ZrPbSi2O8 (P3m1)

This crystal was derived from SnGeSi2O8 (P3m1; itself made from SiO2 by substitution) by replacing Sn by Zr, then replacing Ge by Pb.

PBEsol: plane-wave DFT (VASP), gave the structure
PBE0@PBE: hybrid DFT (GPAW), at the PBEsol geometry
PET-MAD-S 1.6: machine-learned potential, relaxed for itself

Computing times, on virtual CPUs of a shared server
Method | k-points | One run
PBEsol (VASP) | 5×5×3 | not given
LAK (VASP) | 5×5×3 | not given
PBE0@PBE (GPAW) | 3×3×2 | 4.3 min on 4 CPUs
PET-MAD-S 1.6 | n/a | under 1 s on 1 CPU
One run is the wall time to compute the 12-atom cell from scratch, at fixed geometry with those k-points, plus any analysis of its bands, orbitals and charges, which differs between methods.

A machine-learned potential finds that this structure, once disturbed, distorts and gains at least 51 meV per atom. Spin-orbit coupling is left out of the properties listed below, though the crystal holds Pb.

Band gap (eV): PBEsol gives 1.66, PBE0@PBE gives 4.34
Formation energy (eV/atom): PBEsol gives −2.319
Volume per atom (Å³): PBEsol gives 23.81, PET-MAD-S 1.6 gives 23.55
Harmonic-mean electron mass (m_e): PBEsol gives 0.809
Harmonic-mean hole mass (m_e): PBEsol gives 5.28

In PBEsol the gap is direct; the valence edge is mainly O p; the conduction edge is mainly Pb s and O p. Local-orbital PBE in the program CP2K disagrees on the harmonic-mean hole mass, giving 3.30 m_e.

At 0 K, PET-MAD-S 1.6 finds it unstable, with imaginary vibration at the zone centre (down to 159i cm⁻¹).

The crystal is trigonal, P3m1 (No. 156), with a = 5.856 Å, c = 9.621 Å. Its sites are O 3d (0.1516, 0.3032, 0.025), 3d (0.1508, 0.3017, 0.470), 1b (1/3, 2/3, 0.759), 1a (0, 0, 0.249); Si 1a (0, 0, 0.417), 1a (0, 0, 0.081); Pb 1b (1/3, 2/3, 0.549); Zr 1b (1/3, 2/3, 0.960).